Relaxed structures: WMo

Films of WMo with (010) faces were cut to different thicknesses. Each has the bulk's composition, and bare surfaces. Indices refer to the conventional cell of the ordered crystal (Imma). On the cubic axes of the simpler crystal in which Mo and W aren't told apart, (010) is of the type {110}. The in-plane lattice was held at the bulk's, and all atoms relaxed.

WMo (Imma), relaxed in PBEsol (GPAW):
{"group": "Imma", "cell": {"a": 3.138, "b": 4.443, "c": 8.892}, "sites": [["Mo", "4e", 0, 0.25, 0.3751], ["W", "4e", 0, 0.25, 0.8751]]}

The (010) surface of WMo (Imma), 4.4 Å film, relaxed in PBEsol (GPAW):
8
Lattice="8.8922 0 0 0 3.1381 0 0 0 15.2216" pbc="T T F"
W 1.111 0 6.614
Mo 5.554 0 6.58
W 3.335 1.569 6.614
Mo 7.784 1.569 6.58
Mo 3.338 0 8.641
W 7.781 0 8.608
Mo 1.108 1.569 8.641
W 5.557 1.569 8.608

The (010) surface of WMo (Imma), 6.7 Å film, relaxed in PBEsol (GPAW):
12
Lattice="8.8922 0 0 0 3.1381 0 0 0 17.4432" pbc="T T F"
W 1.116 0 6.573
Mo 5.551 0 6.58
W 3.33 1.569 6.573
Mo 7.788 1.569 6.58
Mo 3.332 0 8.722
W 7.785 0 8.722
Mo 1.114 1.569 8.722
W 5.553 1.569 8.722
W 1.116 0 10.87
Mo 5.551 0 10.863
W 3.33 1.569 10.87
Mo 7.788 1.569 10.863

The (010) surface of WMo (Imma), 8.9 Å film, relaxed in PBEsol (GPAW):
16
Lattice="8.8922 0 0 0 3.1381 0 0 0 19.6648" pbc="T T F"
W 1.122 0 6.577
Mo 5.542 0 6.567
W 3.325 1.569 6.577
Mo 7.796 1.569 6.567
Mo 3.333 0 8.73
W 7.783 0 8.703
Mo 1.113 1.569 8.73
W 5.555 1.569 8.703
Mo 5.559 0 10.935
Mo 7.78 1.569 10.935
W 1.109 0 10.961
W 3.337 1.569 10.961
Mo 3.35 0 13.098
W 7.771 0 13.088
Mo 1.096 1.569 13.098
W 5.568 1.569 13.088
